Relaxed structures: Y4IrTe3

In Y4IrTe3, one Y atom in 16 (next to 2 Ir and 4 Te) was replaced by Sc, La or Lu. All runs used one cell of 32 atoms, in which the atoms and the lattice relaxed.

Y4IrTe3 (Cmmm), relaxed in HSEsol:
{"group": "Cmmm", "cell": {"a": 8.708, "b": 12.172, "c": 4.157}, "sites": [["Ir", "2c", 0, 0.5, 0.5], ["Te", "2d", 0, 0, 0.5], ["Te", "4e", 0.25, 0.25, 0], ["Y", "4g", 0.2068, 0.5, 0], ["Y", "4j", 0, 0.2681, 0.5]]}

Y4IrTe3 (Cmmm), relaxed in HSE06:
{"group": "Cmmm", "cell": {"a": 8.801, "b": 12.303, "c": 4.197}, "sites": [["Ir", "2c", 0, 0.5, 0.5], ["Te", "2d", 0, 0, 0.5], ["Te", "4e", 0.25, 0.25, 0], ["Y", "4g", 0.2057, 0.5, 0], ["Y", "4j", 0, 0.2693, 0.5]]}

Sc substituting for Y (next to 2 Ir and 4 Te) in Y4IrTe3 (Cmmm), 1 in 16, relaxed in r2SCAN:
{"group": "Imm2", "cell": {"a": 12.244, "b": 16.843, "c": 8.834}, "sites": [["Ir", "4d", 0, 0.1227, 0.5031], ["Ir", "4d", 0, 0.3743, 0.4995], ["Sc", "2a", 0, 0, 0.689], ["Te", "4c", 0.2434, 0, 0.7523], ["Te", "4c", 0.2496, 0.5, 0.7509], ["Te", "4d", 0, 0.1238, 0.9972], ["Te", "4d", 0, 0.375, 0.0013], ["Te", "8e", 0.25, 0.2504, 0.7511], ["Y", "2a", 0, 0, 0.2887], ["Y", "2b", 0, 0.5, 0.2903], ["Y", "2b", 0, 0.5, 0.7082], ["Y", "4d", 0, 0.2484, 0.2898], ["Y", "4d", 0, 0.2491, 0.711], ["Y", "8e", 0.227, 0.1244, 0.5022], ["Y", "8e", 0.2273, 0.375, 0.5001]]}

Sc substituting for Y (next to 2 Ir and 4 Te) in Y4IrTe3 (Cmmm), 1 in 16, relaxed in PBEsol:
{"group": "Imm2", "cell": {"a": 12.054, "b": 16.62, "c": 8.697}, "sites": [["Ir", "4d", 0, 0.1223, 0.5043], ["Ir", "4d", 0, 0.3743, 0.4989], ["Sc", "2a", 0, 0, 0.6959], ["Te", "4c", 0.2433, 0, 0.7523], ["Te", "4c", 0.2497, 0.5, 0.7508], ["Te", "4d", 0, 0.1228, 0.9951], ["Te", "4d", 0, 0.3747, 0.0012], ["Te", "8e", 0.25, 0.2496, 0.251], ["Y", "2a", 0, 0, 0.287], ["Y", "2b", 0, 0.5, 0.2871], ["Y", "2b", 0, 0.5, 0.7108], ["Y", "4d", 0, 0.2476, 0.2878], ["Y", "4d", 0, 0.2494, 0.7127], ["Y", "8e", 0.2294, 0.375, 0.5002], ["Y", "8e", 0.2297, 0.1244, 0.5021]]}

Sc substituting for Y (next to 2 Ir and 4 Te) in Y4IrTe3 (Cmmm), 1 in 16, relaxed in HSE06:
{"group": "Imm2", "cell": {"a": 12.243, "b": 16.771, "c": 8.786}, "sites": [["Ir", "4d", 0, 0.1227, 0.4973], ["Ir", "4d", 0, 0.3746, 0.5004], ["Sc", "2a", 0, 0, 0.3137], ["Te", "4c", 0.2433, 0, 0.2478], ["Te", "4c", 0.2496, 0.5, 0.2489], ["Te", "4d", 0, 0.1236, 0.0029], ["Te", "4d", 0, 0.3749, 0.9989], ["Te", "8e", 0.2499, 0.2504, 0.2488], ["Y", "2a", 0, 0, 0.7079], ["Y", "2b", 0, 0.5, 0.2947], ["Y", "2b", 0, 0.5, 0.707], ["Y", "4d", 0, 0.2488, 0.2933], ["Y", "4d", 0, 0.2489, 0.7062], ["Y", "8e", 0.2307, 0.1244, 0.4978], ["Y", "8e", 0.2311, 0.3751, 0.4996]]}

La substituting for Y (next to 2 Ir and 4 Te) in Y4IrTe3 (Cmmm), 1 in 16, relaxed in r2SCAN:
{"group": "Imm2", "cell": {"a": 12.391, "b": 16.878, "c": 8.849}, "sites": [["Ir", "4d", 0, 0.1245, 0.5005], ["Ir", "4d", 0, 0.3745, 0.5005], ["La", "2a", 0, 0, 0.7043], ["Te", "4c", 0.2441, 0.5, 0.2475], ["Te", "4c", 0.2499, 0.5, 0.7489], ["Te", "4d", 0, 0.1269, 0.0047], ["Te", "4d", 0, 0.3746, 0.0002], ["Te", "8e", 0.2495, 0.2501, 0.2495], ["Y", "2a", 0, 0, 0.2896], ["Y", "2b", 0, 0.5, 0.2917], ["Y", "2b", 0, 0.5, 0.7101], ["Y", "4d", 0, 0.2456, 0.2957], ["Y", "4d", 0, 0.2504, 0.7094], ["Y", "8e", 0.2248, 0.375, 0.4997], ["Y", "8e", 0.2334, 0.1258, 0.4982]]}

La substituting for Y (next to 2 Ir and 4 Te) in Y4IrTe3 (Cmmm), 1 in 16, relaxed in PBEsol:
{"group": "Imm2", "cell": {"a": 12.18, "b": 16.657, "c": 8.727}, "sites": [["Ir", "4d", 0, 0.1251, 0.5002], ["Ir", "4d", 0, 0.3748, 0.5008], ["La", "2a", 0, 0, 0.7077], ["Te", "4c", 0.2444, 0.5, 0.2475], ["Te", "4c", 0.2499, 0, 0.2489], ["Te", "4d", 0, 0.127, 0.0046], ["Te", "4d", 0, 0.3748, 0.0006], ["Te", "8e", 0.2496, 0.2502, 0.2492], ["Y", "2a", 0, 0, 0.288], ["Y", "2b", 0, 0.5, 0.2899], ["Y", "2b", 0, 0.5, 0.7125], ["Y", "4d", 0, 0.2475, 0.2925], ["Y", "4d", 0, 0.2509, 0.7121], ["Y", "8e", 0.2281, 0.375, 0.4996], ["Y", "8e", 0.2344, 0.1257, 0.4981]]}

La substituting for Y (next to 2 Ir and 4 Te) in Y4IrTe3 (Cmmm), 1 in 16, relaxed in HSE06:
{"group": "Imm2", "cell": {"a": 12.378, "b": 16.806, "c": 8.814}, "sites": [["Ir", "4d", 0, 0.1245, 0.501], ["Ir", "4d", 0, 0.375, 0.5], ["La", "2a", 0, 0, 0.7041], ["Te", "4c", 0.2444, 0.5, 0.2471], ["Te", "4c", 0.25, 0.5, 0.7494], ["Te", "4d", 0, 0.1273, 0.005], ["Te", "4d", 0, 0.3749, 0.0003], ["Te", "8e", 0.2494, 0.25, 0.2494], ["Y", "2a", 0, 0, 0.2917], ["Y", "2b", 0, 0.5, 0.2937], ["Y", "2b", 0, 0.5, 0.7069], ["Y", "4d", 0, 0.246, 0.2986], ["Y", "4d", 0, 0.2519, 0.706], ["Y", "8e", 0.2292, 0.3752, 0.4994], ["Y", "8e", 0.2346, 0.1258, 0.4983]]}

Lu substituting for Y (next to 2 Ir and 4 Te) in Y4IrTe3 (Cmmm), 1 in 16, relaxed in r2SCAN:
{"group": "Imm2", "cell": {"a": 12.275, "b": 16.854, "c": 8.847}, "sites": [["Ir", "4d", 0, 0.1242, 0.5003], ["Ir", "4d", 0, 0.3752, 0.5], ["Lu", "2a", 0, 0, 0.7056], ["Te", "4c", 0.2476, 0, 0.7511], ["Te", "4c", 0.2499, 0.5, 0.7514], ["Te", "4d", 0, 0.1241, 0.9974], ["Te", "4d", 0, 0.3753, 0.0002], ["Te", "8e", 0.2499, 0.2502, 0.7508], ["Y", "2a", 0, 0, 0.2865], ["Y", "2b", 0, 0.5, 0.2911], ["Y", "2b", 0, 0.5, 0.709], ["Y", "4d", 0, 0.251, 0.7098], ["Y", "4d", 0, 0.2519, 0.2889], ["Y", "8e", 0.2231, 0.1248, 0.5012], ["Y", "8e", 0.2279, 0.3752, 0.5004]]}

Lu substituting for Y (next to 2 Ir and 4 Te) in Y4IrTe3 (Cmmm), 1 in 16, relaxed in PBEsol:
{"group": "Imm2", "cell": {"a": 12.084, "b": 16.634, "c": 8.714}, "sites": [["Ir", "4d", 0, 0.1243, 0.5], ["Ir", "4d", 0, 0.3749, 0.5001], ["Lu", "2a", 0, 0, 0.2932], ["Te", "4c", 0.2479, 0, 0.2482], ["Te", "4c", 0.2498, 0.5, 0.2489], ["Te", "4d", 0, 0.1238, 0.0027], ["Te", "4d", 0, 0.3752, 0.0001], ["Te", "8e", 0.2499, 0.2501, 0.249], ["Y", "2a", 0, 0, 0.7139], ["Y", "2b", 0, 0.5, 0.2886], ["Y", "2b", 0, 0.5, 0.7115], ["Y", "4d", 0, 0.2497, 0.2885], ["Y", "4d", 0, 0.2508, 0.7136], ["Y", "8e", 0.2275, 0.1247, 0.4987], ["Y", "8e", 0.2297, 0.375, 0.4994]]}

Lu substituting for Y (next to 2 Ir and 4 Te) in Y4IrTe3 (Cmmm), 1 in 16, relaxed in HSEsol (doubtful: the cells may differ in a second way, such as a distortion that only some of them made, so their differences needn't come from the stated change):
{"group": "Imm2", "cell": {"a": 12.156, "b": 16.428, "c": 8.823}, "sites": [["Ir", "4d", 0, 0.1119, 0.5007], ["Ir", "4d", 0, 0.3763, 0.4999], ["Lu", "2a", 0, 0, 0.7432], ["Te", "4c", 0.2487, 0, 0.7488], ["Te", "4c", 0.2498, 0.5, 0.7532], ["Te", "4d", 0, 0.1294, 0.9967], ["Te", "4d", 0, 0.3754, 0.0005], ["Te", "8e", 0.25, 0.2501, 0.7506], ["Y", "2a", 0, 0, 0.2515], ["Y", "2b", 0, 0.5, 0.2905], ["Y", "2b", 0, 0.5, 0.7101], ["Y", "4d", 0, 0.253, 0.7042], ["Y", "4d", 0, 0.2531, 0.2947], ["Y", "8e", 0.2117, 0.1238, 0.5009], ["Y", "8e", 0.233, 0.3758, 0.5003]]}

Lu substituting for Y (next to 2 Ir and 4 Te) in Y4IrTe3 (Cmmm), 1 in 16, relaxed in HSE06 (doubtful: the cells may differ in a second way, such as a distortion that only some of them made, so their differences needn't come from the stated change):
{"group": "Imm2", "cell": {"a": 12.297, "b": 16.605, "c": 8.904}, "sites": [["Ir", "4d", 0, 0.112, 0.4995], ["Ir", "4d", 0, 0.3764, 0.5], ["Lu", "2a", 0, 0, 0.2573], ["Te", "4c", 0.2487, 0, 0.2514], ["Te", "4c", 0.25, 0, 0.7466], ["Te", "4d", 0, 0.129, 0.0032], ["Te", "4d", 0, 0.3754, 0.9994], ["Te", "8e", 0.25, 0.2501, 0.2494], ["Y", "2a", 0, 0, 0.7481], ["Y", "2b", 0, 0.5, 0.2904], ["Y", "2b", 0, 0.5, 0.7087], ["Y", "4d", 0, 0.2534, 0.2967], ["Y", "4d", 0, 0.2534, 0.7045], ["Y", "8e", 0.2098, 0.1237, 0.4991], ["Y", "8e", 0.2316, 0.3758, 0.4997]]}
